Relaxed structures from a DFT study of Ga on Hf's site in HfSiO4 (I41/amd)

They can include metastable forms and reference structures, such as a clean host or a free molecule. Learned potentials proposed many of the starting structures, and made any amorphous part.

A periodic cell (GaHf15O64Si16, charge -1), relaxed in r2SCAN:
96
Lattice="6.5812 -6.5812 5.9708 6.5812 6.5812 5.9708 -6.5812 -6.5812 5.9708" pbc="T T T"
O -1.218 -1.646 2.655
O 1.22 -1.646 2.655
Si 0.001 -1.646 3.731
Hf 3.295 1.647 3.732
O 3.319 -2.862 4.148
O 3.317 -0.431 4.149
O 0 -2.865 4.808
O 0 -0.426 4.807
Hf 0 -4.946 5.218
Si 3.357 -1.647 5.241
O -4.502 -4.94 5.634
O -2.071 -4.934 5.639
O 2.071 -4.933 5.639
O 4.503 -4.94 5.634
O 2.071 1.641 5.638
O 4.502 1.647 5.634
O 2.108 -1.647 6.296
O 4.566 -1.647 6.334
Si -3.291 -4.936 6.717
Si 3.291 -4.937 6.716
Hf 0.001 -1.647 6.715
Ga 6.583 -1.641 6.712
Si 3.291 1.644 6.717
Hf 6.581 4.935 6.718
O 0 -6.147 7.131
O 6.582 -6.12 7.136
O 0 -3.716 7.124
O 6.582 -3.66 7.098
O 6.582 0.373 7.101
O 6.582 2.829 7.136
O -3.294 -6.156 7.795
O 3.295 -6.157 7.794
O -3.287 -3.725 7.8
O 3.287 -3.725 7.799
O 3.287 0.432 7.799
O 3.293 2.865 7.794
Hf -3.28 -8.227 8.215
Hf 3.282 -8.227 8.214
Si 0 -4.929 8.209
Si 6.582 -4.87 8.191
Hf 3.327 -1.646 8.207
Si 6.581 1.582 8.193
O -1.215 -8.224 8.604
O 1.217 -8.225 8.604
O -1.218 -1.646 8.616
O 1.217 -1.646 8.615
O 5.326 -1.646 8.694
O 7.83 -1.645 8.685
O -1.222 -4.923 9.278
O 1.223 -4.923 9.279
O 5.366 -4.908 9.283
O 7.798 -4.91 9.283
O 5.366 1.619 9.284
O 7.798 1.62 9.284
Si 0.001 -8.229 9.702
Hf 3.288 -4.934 9.701
Si 0 -1.647 9.702
Si 6.581 -1.646 9.701
Hf 3.288 1.642 9.701
Hf 9.874 1.641 9.703
O 3.265 -9.443 10.119
O 3.266 -7.012 10.12
O 3.271 -2.869 10.127
O 9.888 -2.869 10.126
O 3.271 -0.423 10.127
O 9.888 -0.423 10.126
O 0 -9.485 10.706
O 0.002 -6.983 10.723
O 0.001 -2.865 10.788
O 6.583 -2.862 10.799
O 0.001 -0.43 10.789
O 6.583 -0.43 10.799
Hf -0.001 -11.482 11.196
Si 3.229 -8.228 11.211
Hf -0.001 -4.974 11.197
Hf 6.582 -4.927 11.189
Si 3.282 -1.646 11.196
Si 9.881 -1.646 11.195
O 2.079 -4.934 11.604
O 4.511 -4.939 11.609
O 2.018 -8.229 12.303
O 4.475 -8.228 12.268
O 2.07 -1.646 12.282
O 4.503 -1.647 12.271
O 8.661 -1.646 12.272
O 11.093 -1.646 12.281
Si 3.291 -4.937 12.687
Hf 6.582 -1.644 12.687
O 6.582 -6.157 13.092
O 6.581 -3.724 13.103
O 3.293 -6.149 13.769
O 3.288 -3.718 13.765
Hf 3.254 -8.228 14.178
Si 6.582 -4.946 14.179
O 5.358 -4.958 15.247
O 7.805 -4.957 15.248

A periodic cell (GaHf15O64Si16, charge +1), relaxed in r2SCAN:
96
Lattice="6.5812 -6.5812 5.9708 6.5812 6.5812 5.9708 -6.5812 -6.5812 5.9708" pbc="T T T"
O -1.205 -1.669 2.655
O 1.227 -1.647 2.684
Si -0.006 -1.654 3.744
Hf 3.287 1.624 3.745
O 3.34 -2.852 4.15
O 3.311 -0.431 4.167
O -0.036 -2.853 4.848
O -0.042 -0.449 4.836
Hf -0.004 -4.945 5.221
Si 3.356 -1.649 5.244
O -4.51 -4.905 5.649
O -2.078 -4.914 5.649
O 2.067 -4.883 5.63
O 4.5 -4.934 5.626
O 2.083 1.635 5.645
O 4.521 1.625 5.635
O 2.11 -1.659 6.308
O 4.568 -1.619 6.335
Si -3.296 -4.911 6.732
Si 3.29 -4.912 6.706
Hf 0.072 -1.657 6.707
Si 3.307 1.633 6.722
Hf 6.614 4.952 6.749
Ga 6.374 -1.689 7.045
O 0.042 -6.15 7.12
O 6.586 -6.118 7.145
O 6.581 -3.65 7.115
O 6.517 0.369 7.084
O 6.592 2.829 7.129
O -0.041 -3.713 7.157
O -3.284 -6.138 7.808
O 3.286 -6.138 7.765
O -3.315 -3.702 7.833
O 3.309 -3.699 7.797
O 3.296 0.421 7.806
O 3.325 2.855 7.792
Hf -3.273 -8.215 8.232
Hf 3.321 -8.221 8.157
Si 0.014 -4.95 8.217
Si 6.59 -4.877 8.203
Hf 3.302 -1.632 8.243
Si 6.563 1.581 8.192
O 1.25 -8.339 8.533
O 1.236 -1.655 8.617
O 7.824 -1.653 8.58
O -1.177 -1.645 8.603
O -1.181 -8.101 8.659
O 5.354 -1.651 8.736
O -1.174 -5.036 9.338
O 1.232 -4.903 9.292
O 5.377 -4.89 9.292
O 7.8 -4.923 9.298
O 5.359 1.618 9.294
O 7.783 1.618 9.278
Si 0.068 -8.408 9.624
Hf 3.309 -4.892 9.684
Si 6.643 -1.651 9.726
Si 0.032 -1.649 9.707
Hf 3.274 1.644 9.709
Hf 9.869 1.663 9.703
O 3.298 -6.97 10.022
O 3.172 -9.42 10.099
O 3.284 -2.845 10.138
O 3.28 -0.418 10.141
O 9.902 -0.43 10.145
O 9.937 -2.865 10.15
O -0.099 -9.6 10.622
O 0.542 -7.143 10.721
O 0.013 -2.867 10.789
O 6.654 -2.864 10.803
O 0.024 -0.454 10.8
O 6.649 -0.432 10.793
Si 3.089 -8.149 11.076
Hf -0.011 -11.531 11.195
Hf 0.026 -4.883 11.225
Hf 6.581 -4.938 11.199
Si 3.306 -1.633 11.22
Si 9.918 -1.644 11.222
O 4.508 -4.955 11.615
O 2.083 -4.934 11.613
O 1.449 -7.843 11.705
O 4.055 -8.217 12.343
O 2.095 -1.643 12.308
O 4.533 -1.639 12.289
O 8.691 -1.647 12.266
O 11.132 -1.641 12.288
Si 3.295 -4.944 12.702
Hf 6.611 -1.649 12.673
O 6.583 -6.185 13.08
O 6.547 -3.74 13.116
O 3.228 -6.164 13.783
O 3.315 -3.718 13.777
Si 6.569 -4.979 14.177
Hf 3.35 -8.216 14.321
O 5.34 -5.05 15.232
O 7.798 -4.996 15.241

A periodic cell (GaHf15O64Si16, charge -3), relaxed in r2SCAN:
96
Lattice="6.5812 -6.5812 5.9708 6.5812 6.5812 5.9708 -6.5812 -6.5812 5.9708" pbc="T T T"
O -1.231 -1.647 2.677
O 1.241 -1.649 2.681
Si 0.004 -1.649 3.728
Hf 3.301 1.648 3.725
O 3.289 -2.868 4.125
O 3.295 -0.434 4.126
O 0.001 -2.886 4.775
O 0.004 -0.415 4.78
Hf 0.004 -4.941 5.228
Si 3.227 -1.651 5.216
O -4.489 -4.945 5.622
O -2.066 -4.932 5.647
O 2.077 -4.933 5.646
O 4.5 -4.942 5.621
O 2.078 1.629 5.647
O 4.5 1.643 5.621
O 1.951 -1.649 6.21
O 4.322 -1.656 6.368
Si -3.292 -4.936 6.714
Si 3.302 -4.935 6.713
Ga 6.582 -1.65 6.713
Hf 0.002 -1.649 6.723
Si 3.302 1.633 6.714
Hf 6.587 4.936 6.704
O 0.004 -6.153 7.146
O 6.587 -3.91 7.062
O 0.006 -3.728 7.109
O 6.59 0.615 7.059
O 6.587 -6.281 7.213
O 6.584 2.986 7.219
O -3.293 -6.162 7.78
O 3.305 -6.16 7.78
O -3.28 -3.739 7.807
O 3.29 -3.739 7.807
O 3.294 0.434 7.806
O 3.307 2.857 7.781
Hf -3.286 -8.232 8.201
Hf 3.296 -8.232 8.202
Si 6.587 -5.008 8.211
Si 0.005 -4.925 8.21
Hf 3.358 -1.653 8.195
Si 6.587 1.708 8.212
O -1.222 -8.237 8.564
O 1.232 -8.233 8.563
O -1.217 -1.653 8.621
O 1.227 -1.652 8.62
O 5.237 -1.649 8.886
O 7.94 -1.645 8.893
O -1.235 -4.874 9.248
O 1.245 -4.875 9.247
O 5.369 -4.947 9.301
O 7.803 -4.947 9.302
O 5.369 1.642 9.302
O 7.802 1.645 9.304
Si 0.005 -8.232 9.66
Hf 3.29 -4.933 9.7
Si 0.006 -1.651 9.699
Si 6.587 -1.65 9.737
Hf 3.284 1.631 9.701
Hf 9.887 1.631 9.697
O 3.306 -9.45 10.094
O 3.297 -7.015 10.097
O 3.234 -2.891 10.151
O 9.941 -2.89 10.15
O 3.233 -0.411 10.152
O 9.945 -0.411 10.152
O 0.008 -9.581 10.511
O 0.003 -6.879 10.505
O 0.005 -2.872 10.779
O 6.585 -2.877 10.833
O 0.003 -0.428 10.776
O 6.583 -0.424 10.836
Hf 0.008 -11.462 11.21
Si 3.363 -8.233 11.185
Hf 0.007 -5.003 11.206
Hf 6.585 -4.941 11.194
Si 3.28 -1.651 11.189
Si 9.892 -1.651 11.189
O 4.514 -4.952 11.619
O 2.093 -4.936 11.592
O 4.637 -8.227 12.184
O 2.266 -8.243 12.335
O 2.081 -1.652 12.289
O 4.505 -1.651 12.255
O 8.666 -1.65 12.254
O 11.09 -1.653 12.29
Si 3.289 -4.948 12.685
Hf 6.585 -1.652 12.685
O 6.586 -6.154 13.079
O 6.589 -3.732 13.112
O 3.297 -6.148 13.776
O 3.284 -3.723 13.752
Hf 3.233 -8.234 14.157
Si 6.587 -4.956 14.18
O 5.347 -5.002 15.218
O 7.826 -5.004 15.217

A periodic cell (GaHf15O64Si16, charge -2, atomic moments summing to 0.9 μB), relaxed in r2SCAN:
96
Lattice="6.5812 -6.5812 5.9708 6.5812 6.5812 5.9708 -6.5812 -6.5812 5.9708" pbc="T T T"
O -1.22 -1.65 2.662
O 1.229 -1.651 2.663
Si 0.005 -1.651 3.728
Hf 3.3 1.645 3.726
O 3.299 -2.866 4.136
O 3.3 -0.435 4.136
O 0.005 -2.876 4.794
O 0.005 -0.427 4.795
Hf 0.004 -4.945 5.221
Si 3.284 -1.651 5.228
O -4.492 -4.946 5.627
O -2.066 -4.936 5.642
O 2.077 -4.937 5.641
O 4.503 -4.946 5.627
O 2.077 1.635 5.64
O 4.503 1.645 5.626
O 2.029 -1.65 6.264
O 4.439 -1.651 6.346
Si -3.288 -4.939 6.714
Si 3.298 -4.939 6.713
Ga 6.585 -1.652 6.714
Hf 0.004 -1.65 6.719
Si 3.298 1.637 6.713
Hf 6.587 4.932 6.708
O 0.005 -6.151 7.139
O 6.586 -3.797 7.082
O 0.005 -3.726 7.115
O 6.586 0.497 7.081
O 6.586 -6.207 7.163
O 6.585 2.908 7.164
O -3.29 -6.161 7.786
O 3.3 -6.16 7.786
O -3.281 -3.734 7.8
O 3.291 -3.735 7.8
O 3.291 0.433 7.8
O 3.301 2.858 7.786
Hf -3.283 -8.232 8.205
Hf 3.292 -8.232 8.207
Si 6.587 -4.953 8.2
Si 0.005 -4.929 8.21
Hf 3.345 -1.651 8.192
Si 6.586 1.652 8.199
O -1.217 -8.233 8.579
O 1.227 -8.232 8.578
O -1.215 -1.652 8.618
O 1.224 -1.651 8.618
O 5.288 -1.651 8.79
O 7.886 -1.65 8.793
O -1.225 -4.902 9.265
O 1.235 -4.902 9.264
O 5.371 -4.939 9.291
O 7.802 -4.938 9.292
O 5.37 1.636 9.291
O 7.802 1.636 9.292
Si 0.005 -8.232 9.673
Hf 3.291 -4.935 9.701
Si 0.005 -1.651 9.699
Si 6.586 -1.651 9.725
Hf 3.289 1.634 9.701
Hf 9.883 1.634 9.697
O 3.293 -9.448 10.106
O 3.292 -7.016 10.107
O 3.257 -2.881 10.133
O 9.917 -2.881 10.133
O 3.258 -0.421 10.133
O 9.917 -0.421 10.134
O 0.005 -9.529 10.61
O 0.005 -6.932 10.607
O 0.004 -2.87 10.78
O 6.585 -2.873 10.819
O 0.004 -0.432 10.78
O 6.585 -0.429 10.82
Hf 0.007 -11.473 11.209
Si 3.307 -8.232 11.198
Hf 0.007 -4.991 11.208
Hf 6.585 -4.938 11.191
Si 3.284 -1.651 11.188
Si 9.889 -1.651 11.188
O 2.089 -4.936 11.598
O 4.515 -4.947 11.612
O 4.563 -8.232 12.234
O 2.151 -8.233 12.315
O 2.08 -1.651 12.282
O 4.505 -1.65 12.26
O 8.667 -1.651 12.259
O 11.092 -1.652 12.283
Si 3.293 -4.944 12.685
Hf 6.585 -1.652 12.684
O 6.587 -6.156 13.087
O 6.587 -3.732 13.109
O 3.3 -6.149 13.771
O 3.29 -3.722 13.757
Hf 3.245 -8.232 14.159
Si 6.586 -4.953 14.181
O 5.357 -4.979 15.236
O 7.816 -4.979 15.236

A periodic cell (GaHf41O168Si42, charge -1), relaxed in r2SCAN:
252
Lattice="-13.1625 0 5.9708 -6.5812 -13.1625 0 3.2906 3.2906 14.927" pbc="T T T"
O -4.578 -8.226 0.361
Si -3.29 -4.935 0.746
O -6.582 -10.227 1.128
O -6.581 -12.68 1.165
O -9.873 -12.737 1.824
O -3.286 -6.144 1.832
O -3.289 -3.716 1.825
Si -6.583 -11.435 2.222
Si -6.581 -5.016 2.224
Hf -3.29 -1.645 2.239
O -5.365 -1.66 2.65
O -1.215 -1.629 2.65
O -7.84 -8.226 2.736
O -5.335 -8.225 2.73
O -11.949 -11.528 3.321
O -7.796 -11.478 3.314
O -7.795 -4.974 3.316
O -5.367 -4.973 3.316
Hf -9.87 -11.509 3.728
Si -6.586 -8.226 3.74
Hf -9.868 -4.945 3.731
Hf -3.293 -4.942 3.729
Si -6.582 -1.657 3.729
O -9.872 -2.865 4.146
O -3.288 -2.862 4.143
O -3.29 -0.428 4.143
O -9.902 -9.45 4.161
O -9.902 -7.004 4.161
O -3.273 -7.002 4.159
O -13.172 -9.442 4.812
O -6.585 -9.437 4.841
O -13.172 -7.009 4.813
O -6.585 -7.014 4.841
O -6.581 -2.871 4.809
O -6.583 -0.437 4.807
O 0.001 -0.418 4.81
Hf -13.165 -11.517 5.22
Hf -6.583 -11.5 5.219
Si -9.895 -8.227 5.23
Hf -6.58 -4.951 5.22
Hf -13.164 -4.926 5.226
Si -9.871 -1.646 5.223
Si -3.289 -1.645 5.222
O -17.662 -11.521 5.63
O -15.235 -11.519 5.637
O -11.093 -11.523 5.64
O -8.657 -11.521 5.637
O -11.091 -4.928 5.643
O -8.657 -4.932 5.638
O -4.504 -4.93 5.638
O -2.067 -4.929 5.64
O -15.289 -8.225 6.299
O -11.11 -8.225 6.314
O -8.676 -8.226 6.311
O -4.504 -8.226 6.311
O -11.087 -1.639 6.304
O -8.655 -1.646 6.303
O -4.506 -1.645 6.302
O -2.072 -1.644 6.302
Si -16.453 -11.516 6.716
Si -9.874 -11.518 6.716
Hf -13.2 -8.221 6.716
Hf -6.589 -8.225 6.714
Si -9.873 -4.932 6.718
Si -3.286 -4.933 6.716
Hf -13.162 -1.608 6.717
Hf -6.58 -1.649 6.714
O -13.17 -10.3 7.128
O -6.585 -10.302 7.138
O -6.585 -6.15 7.135
O -13.168 -6.14 7.13
O -13.16 -3.701 7.132
O -6.583 -3.717 7.129
O -6.582 0.428 7.128
O 0.001 0.427 7.132
O -16.45 -10.306 7.801
O -9.876 -10.303 7.797
O -3.286 -6.151 7.795
O -9.876 -6.148 7.8
O -9.871 -3.715 7.798
O -3.286 -3.716 7.795
O -9.871 0.429 7.795
O -3.291 0.428 7.795
Si -13.166 -11.517 8.208
Hf -16.509 -8.225 8.207
Hf -9.886 -8.226 8.207
Hf -3.294 -8.226 8.209
Si -13.162 -4.921 8.208
Si -6.582 -4.932 8.211
Hf -9.871 -1.641 8.209
Hf -3.288 -1.646 8.211
Si -0.002 1.643 8.212
O -14.394 -8.223 8.613
O -11.959 -8.224 8.623
O -7.807 -8.225 8.623
O -5.37 -8.227 8.624
O -11.945 -1.628 8.62
O -7.797 -1.645 8.621
O -5.365 -1.645 8.621
O -1.211 -1.646 8.621
O -18.532 -11.477 9.286
O -14.38 -11.521 9.29
O -11.948 -11.516 9.287
O -14.376 -4.924 9.292
O -11.944 -4.928 9.29
O -7.797 -4.931 9.291
O -5.362 -4.933 9.284
O -1.219 1.641 9.292
O 1.215 1.642 9.292
Hf -16.46 -11.507 9.699
Si -13.181 -8.224 9.697
Si -6.589 -8.227 9.701
Hf -9.866 -4.935 9.705
Hf -3.283 -4.936 9.704
Si -13.161 -1.632 9.7
Si -6.581 -1.646 9.702
Si 0.005 -1.646 9.703
Hf -3.292 1.644 9.703
O -16.438 -9.448 10.129
O -9.878 -9.444 10.116
O -9.876 -7.01 10.118
O -3.289 -7.017 10.109
O -9.871 -2.859 10.116
O -3.287 -2.854 10.108
O -9.872 -0.426 10.116
O -3.291 -0.427 10.108
O -13.172 -9.44 10.78
O -6.59 -9.446 10.779
O -13.169 -7.008 10.78
O -6.587 -7.011 10.783
O -13.158 -2.852 10.778
O -6.584 -2.862 10.782
O -6.584 -0.428 10.779
O 0.006 -0.428 10.78
Si -16.451 -8.225 11.198
Si -9.873 -8.228 11.196
Si -3.291 -8.233 11.192
Hf -13.158 -4.932 11.193
Hf -6.563 -4.937 11.201
Si -9.868 -1.643 11.195
Si -3.289 -1.641 11.193
Hf -6.584 1.645 11.194
Hf -0.001 1.645 11.198
O -17.671 -11.522 11.608
O -15.237 -11.522 11.61
O -11.078 -4.936 11.612
O -8.645 -4.937 11.611
O -4.498 -4.934 11.578
O -2.072 -4.934 11.577
O -4.508 1.638 11.609
O -2.077 1.637 11.61
O 2.075 1.653 11.611
O -15.236 -8.226 12.282
O -11.089 -8.23 12.276
O -8.655 -8.229 12.275
O -4.514 -8.248 12.259
O -11.085 -1.645 12.275
O -8.652 -1.647 12.275
O -4.512 -1.63 12.261
O -2.066 -1.628 12.261
Hf -13.164 -8.225 12.687
Hf -6.574 -8.222 12.689
Si -9.859 -4.94 12.692
Si -3.285 -4.937 12.677
Hf -6.572 -1.651 12.691
Hf -0.005 -1.651 12.691
Hf -13.159 -1.641 12.686
Si -9.873 1.642 12.687
Si -3.293 1.629 12.694
O -13.161 -10.302 13.101
O -6.587 -10.302 13.1
O -13.149 -6.151 13.098
O -6.543 -6.15 13.106
O -13.148 -3.718 13.097
O -6.543 -3.724 13.106
O -6.585 0.428 13.098
O 0.005 0.429 13.1
O -3.287 -6.19 13.682
O -3.287 -3.69 13.693
O -16.455 -10.304 13.766
O -9.874 -10.313 13.769
O -9.856 -6.158 13.771
O -9.856 -3.723 13.771
O -9.872 0.426 13.768
O -3.292 0.415 13.776
Hf -9.869 -8.238 14.182
Hf -3.29 -8.174 14.181
Si -13.143 -4.935 14.18
Si -6.502 -4.937 14.199
Hf -3.289 -1.7 14.183
Hf -9.866 -1.649 14.182
Si -6.582 1.642 14.18
Si 0 1.645 14.18
O -14.376 -8.227 14.593
O -11.944 -8.229 14.592
O -7.799 -8.23 14.594
O -5.371 -8.23 14.588
O -11.941 -1.646 14.593
O -7.798 -1.646 14.595
O -5.37 -1.643 14.589
O -1.209 -1.642 14.588
O -14.365 -4.934 15.251
O -11.926 -4.937 15.259
O -7.747 -4.938 15.258
O -5.294 -4.937 15.292
O -7.799 1.644 15.26
O -5.366 1.637 15.26
O -1.217 1.638 15.26
O 1.215 1.653 15.261
Si -13.159 -8.228 15.673
Si -6.581 -8.227 15.673
Hf -9.839 -4.943 15.677
Ga -3.291 -4.932 15.668
Si -6.58 -1.647 15.675
Hf -9.873 1.646 15.675
Hf -3.291 1.608 15.673
O -9.873 -9.461 16.087
O -16.453 -9.447 16.077
O -9.867 -7.022 16.085
O -9.865 -2.863 16.088
O -3.291 -2.933 16.057
O -3.29 -0.482 16.091
O -9.872 -0.43 16.089
O -13.156 -9.448 16.748
O -13.155 -7.012 16.752
O -6.588 -7.018 16.759
O -13.154 -2.862 16.752
O -6.587 -2.856 16.76
O -6.583 -0.428 16.753
Si -9.873 -8.241 17.164
Hf -13.164 -4.937 17.169
Hf -6.534 -4.937 17.168
Si -9.871 -1.647 17.169
Hf -6.582 1.643 17.167
O -11.087 -4.938 17.579
O -8.652 -4.938 17.574
O -4.506 1.628 17.575
O -8.657 1.651 17.581
O -15.229 -8.249 18.23
O -11.09 -8.232 18.244
O -11.09 -1.645 18.246
O -8.657 -1.64 18.25
Hf -13.17 -8.222 18.66
Si -9.869 -4.935 18.656
Si -9.872 1.661 18.665
O -13.196 -6.15 19.075
O -13.195 -3.723 19.074
O -6.575 2.859 19.068
O -9.873 0.44 19.741
O -9.871 2.874 19.748
Si -13.24 -4.936 20.166
O -11.944 -1.642 20.566

A periodic cell (GaHf41O168Si42, charge +1), relaxed in r2SCAN:
252
Lattice="-13.1625 0 5.9708 -6.5812 -13.1625 0 3.2906 3.2906 14.927" pbc="T T T"
Si -3.291 -4.95 0.757
O -6.596 -10.218 1.138
O -6.586 -12.68 1.164
O -9.883 -12.725 1.834
O -3.287 -3.723 1.827
O -3.335 -6.159 1.856
Si -6.589 -11.444 2.228
Si -6.599 -5.009 2.218
Hf -3.29 -1.638 2.234
O -5.356 -8.215 2.618
O -1.217 -1.628 2.645
O -5.368 -1.651 2.652
O -7.829 -8.223 2.766
O -11.959 -11.499 3.331
O -7.802 -11.467 3.318
O -5.375 -11.479 3.317
O -7.803 -4.973 3.315
O -5.378 -4.976 3.301
Hf -9.877 -11.512 3.734
Hf -9.874 -4.932 3.734
Hf -3.302 -4.915 3.731
Si -6.584 -1.651 3.733
Si -6.541 -8.22 3.764
O -9.872 -2.86 4.147
O -3.296 -2.853 4.138
O -3.297 -0.421 4.143
O -9.902 -9.44 4.158
O -9.901 -7.005 4.158
O -3.267 -7.009 4.193
O -13.229 -9.425 4.842
O -6.527 -9.435 4.834
O -13.234 -7.025 4.835
O -6.53 -7.006 4.835
O -6.581 -2.866 4.812
O -6.59 -0.431 4.81
O 0 -0.417 4.803
Hf -13.178 -11.525 5.229
Hf -6.585 -11.51 5.223
Si -9.875 -8.223 5.231
Hf -13.168 -4.923 5.226
Hf -6.583 -4.932 5.223
Si -9.872 -1.641 5.226
Si -3.294 -1.637 5.221
O -17.681 -11.488 5.639
O -15.254 -11.479 5.644
O -11.102 -11.505 5.646
O -8.664 -11.512 5.636
O -11.095 -4.94 5.644
O -8.657 -4.937 5.636
O -4.504 -4.927 5.626
O -2.067 -4.928 5.631
O -11.103 -8.223 6.308
O -8.658 -8.222 6.306
O -4.497 -8.223 6.338
O -11.088 -1.639 6.306
O -8.655 -1.641 6.308
O -4.509 -1.639 6.302
O -2.075 -1.639 6.295
O -15.729 -8.211 6.368
Si -16.471 -11.483 6.727
Si -9.879 -11.51 6.719
Hf -13.12 -8.224 6.707
Hf -6.573 -8.222 6.737
Si -9.873 -4.935 6.718
Si -3.285 -4.934 6.705
Hf -13.163 -1.624 6.721
Hf -6.581 -1.645 6.723
O -13.187 -10.284 7.138
O -6.589 -10.294 7.135
O -13.178 -6.161 7.129
O -6.575 -6.146 7.138
O -13.168 -3.717 7.126
O -6.574 -3.716 7.134
O -6.588 0.439 7.127
O 0.001 0.44 7.121
O -16.509 -10.273 7.825
O -9.873 -10.292 7.798
O -9.871 -6.153 7.796
O -3.288 -6.15 7.79
O -9.869 -3.717 7.795
O -3.292 -3.716 7.783
O -3.296 0.436 7.801
O -9.876 0.451 7.797
Si -13.171 -11.511 8.213
Si -6.585 -11.513 8.209
Hf -9.852 -8.224 8.223
Hf -3.284 -8.236 8.228
Si -13.169 -4.934 8.205
Si -6.575 -4.93 8.218
Hf -9.869 -1.638 8.204
Hf -3.286 -1.639 8.203
Hf -16.417 -8.218 8.36
O -14.357 -8.224 8.589
O -11.938 -8.227 8.609
O -7.792 -8.211 8.629
O -5.365 -8.225 8.63
O -5.36 -1.651 8.622
O -11.945 -1.627 8.613
O -7.793 -1.636 8.627
O -1.213 -1.617 8.6
O -14.389 -11.513 9.29
O -11.951 -11.509 9.289
O -14.388 -4.941 9.281
O -11.947 -4.937 9.28
O -7.791 -4.931 9.296
O -5.358 -4.933 9.303
O -1.22 1.643 9.289
O 1.215 1.65 9.287
Hf -16.467 -11.53 9.708
Si -13.145 -8.227 9.696
Si -6.578 -8.217 9.713
Hf -9.864 -4.931 9.697
Hf -3.278 -4.934 9.655
Si -13.161 -1.631 9.692
Si -6.574 -1.646 9.705
Si 0.005 -1.623 9.676
Hf -3.292 1.644 9.705
O -9.868 -9.441 10.116
O -9.865 -7.011 10.115
O -3.323 -7.02 10.126
O -9.866 -2.86 10.108
O -3.248 -2.865 10.098
O -9.869 -0.429 10.109
O -3.316 -0.433 10.128
O -16.428 -9.437 10.163
O -13.165 -9.443 10.772
O -6.601 -9.44 10.779
O -13.162 -7.01 10.766
O -6.566 -7.001 10.793
O -13.161 -2.852 10.764
O -6.577 -2.86 10.789
O -6.552 -0.434 10.791
O 0.008 -0.417 10.771
Si -3.3 -8.26 11.189
Si -9.862 -8.226 11.198
Hf -13.154 -4.928 11.174
Hf -6.576 -4.928 11.21
Si -3.275 -1.663 11.193
Si -9.864 -1.647 11.19
Hf -6.583 1.643 11.196
Hf 0.001 1.661 11.192
Si -16.437 -8.224 11.251
O -2.05 -5.041 11.492
O -17.667 -11.524 11.604
O -15.234 -11.53 11.609
O -11.073 -4.935 11.599
O -8.639 -4.935 11.609
O -4.48 -4.814 11.632
O -4.507 1.644 11.613
O -2.074 1.641 11.611
O 2.074 1.644 11.604
O -4.528 -8.324 12.247
O -15.216 -8.224 12.306
O -11.082 -8.228 12.272
O -8.649 -8.223 12.279
O -4.463 -1.748 12.316
O -11.08 -1.645 12.266
O -8.647 -1.647 12.271
O -2.059 -1.617 12.271
Si -3.227 -5.119 12.591
Hf -13.147 -8.23 12.691
Hf -6.574 -8.229 12.695
Si -9.858 -4.936 12.683
Hf -6.579 -1.653 12.695
Hf -13.157 -1.631 12.67
Hf 0.013 -1.607 12.658
Si -9.87 1.639 12.686
Si -3.288 1.651 12.689
O -13.158 -10.307 13.099
O -6.594 -10.298 13.101
O -13.138 -6.152 13.071
O -6.536 -6.149 13.111
O -13.139 -3.709 13.071
O -6.56 -3.722 13.12
O -6.566 0.421 13.102
O 0.003 0.437 13.103
O -3.382 -6.316 13.584
O -2.761 -3.856 13.693
O -16.451 -10.304 13.76
O -9.869 -10.305 13.777
O -9.855 -6.151 13.766
O -9.853 -3.722 13.766
O -9.869 0.425 13.767
O -3.291 0.429 13.775
Si -13.137 -4.93 14.137
Hf -9.864 -8.228 14.18
Hf -3.307 -8.243 14.173
Si -6.522 -4.94 14.2
Hf -9.865 -1.646 14.175
Hf -3.271 -1.591 14.198
Si -6.576 1.64 14.181
Si -0.004 1.653 14.184
O -14.368 -8.222 14.601
O -11.938 -8.232 14.585
O -7.803 -8.218 14.601
O -5.376 -8.237 14.594
O -7.788 -1.65 14.591
O -5.355 -1.655 14.592
O -1.213 -1.653 14.596
O -11.937 -1.628 14.573
O -1.859 -4.548 14.673
O -14.359 -4.931 15.203
O -11.926 -4.936 15.227
O -7.752 -4.944 15.276
O -5.305 -4.912 15.287
O -7.794 1.639 15.259
O -5.358 1.637 15.261
O -1.221 1.641 15.264
O 1.213 1.655 15.263
Si -13.148 -8.235 15.673
Si -6.586 -8.22 15.678
Hf -9.848 -4.94 15.659
Si -6.574 -1.652 15.675
Hf -9.871 1.636 15.666
Hf -3.292 1.649 15.691
Ga -3.52 -4.972 16.009
O -3.359 -2.922 16.03
O -16.444 -9.456 16.06
O -9.876 -9.444 16.097
O -9.872 -7.008 16.086
O -9.868 -2.873 16.084
O -3.286 -0.472 16.081
O -9.863 -0.438 16.082
O -13.135 -7.015 16.743
O -13.161 -2.85 16.703
O -13.146 -9.451 16.751
O -6.581 -7 16.759
O -6.587 -2.866 16.76
O -6.576 -0.435 16.755
Hf -13.148 -4.931 17.078
Si -9.88 -8.221 17.172
Hf -6.609 -4.932 17.195
Si -9.866 -1.653 17.161
Hf -6.585 1.642 17.165
O -11.105 -4.952 17.563
O -8.675 -4.935 17.6
O -8.656 1.639 17.578
O -4.507 1.632 17.577
O -15.232 -8.286 18.22
O -11.085 -1.643 18.238
O -11.097 -8.215 18.254
O -8.659 -1.661 18.252
Hf -13.181 -8.23 18.657
Si -9.912 -4.938 18.66
Si -9.874 1.64 18.657
O -13.298 -6.133 19.042
O -13.174 -3.681 18.963
O -6.579 2.866 19.074
O -9.878 0.424 19.738
O -9.87 2.844 19.752
Si -13.388 -4.861 20.017
O -11.951 -1.667 20.567
